Relaxed structures: GeSe2

The amount of Zn in GeSe2 was varied, by putting it in place of one Ge atom in cells of 48, 30 and 12 atoms. In each cell the atoms and the lattice relaxed.

Zn substituting for Ge in GeSe2 (I-42d), 6.25% Zn, spin-polarized, relaxed in PBEsol:
{"group": "I-4", "cell": {"a": 11.271, "c": 19.675}, "sites": [["Ge", "2b", 0, 0, 0.5], ["Ge", "4f", 0, 0.5, 0.5003], ["Ge", "8g", 0.0017, 0.2504, 0.375], ["Ge", "8g", 0.008, 0.7522, 0.8766], ["Ge", "8g", 0.2455, 0.2493, 0.7516], ["Se", "8g", 0.1172, 0.378, 0.6906], ["Se", "8g", 0.1191, 0.8769, 0.1844], ["Se", "8g", 0.1203, 0.8734, 0.6872], ["Se", "8g", 0.1219, 0.6315, 0.0635], ["Se", "8g", 0.1221, 0.3752, 0.1892], ["Se", "8g", 0.1267, 0.1364, 0.0618], ["Se", "8g", 0.1271, 0.3726, 0.9372], ["Se", "8g", 0.128, 0.1292, 0.5612], ["Zn", "2a", 0, 0, 0]]}

Zn substituting for Ge in GeSe2 (I-42d), 10% Zn, spin-polarized, relaxed in PBEsol:
{"group": "I-4", "cell": {"a": 12.332, "c": 10.022}, "sites": [["Ge", "2b", 0, 0, 0.5], ["Ge", "8g", 0.1006, 0.7993, 0.7519], ["Ge", "8g", 0.1042, 0.3016, 0.0008], ["Se", "8g", 0.044, 0.1461, 0.1223], ["Se", "8g", 0.0495, 0.6617, 0.3742], ["Se", "8g", 0.0516, 0.6427, 0.8772], ["Se", "8g", 0.0577, 0.1527, 0.6275], ["Se", "8g", 0.2394, 0.7462, 0.132], ["Zn", "2c", 0, 0.5, 0.25]]}

Zn substituting for Ge in GeSe2 (I-42d), 25% Zn, relaxed in PBEsol:
12
Lattice="-5.8443 0.4046 0.2017 -0.4046 5.6606 -0.162 0.3631 0.2916 -9.6953" pbc="T T T"
Ge -5.389 0.844 -9.488
Se -0.936 2.173 -9.063
Se -4.368 5.71 -7.726
Zn -5.723 3.633 -7.022
Se -1.653 4.393 -6.109
Se -4.746 1.597 -5.87
Ge -2.859 2.889 -4.854
Se -4.503 4.231 -3.744
Se -1.344 1.562 -3.612
Ge -3.122 5.737 -2.478
Se -4.345 1.583 -1.418
Se -1.826 4.217 -1.133
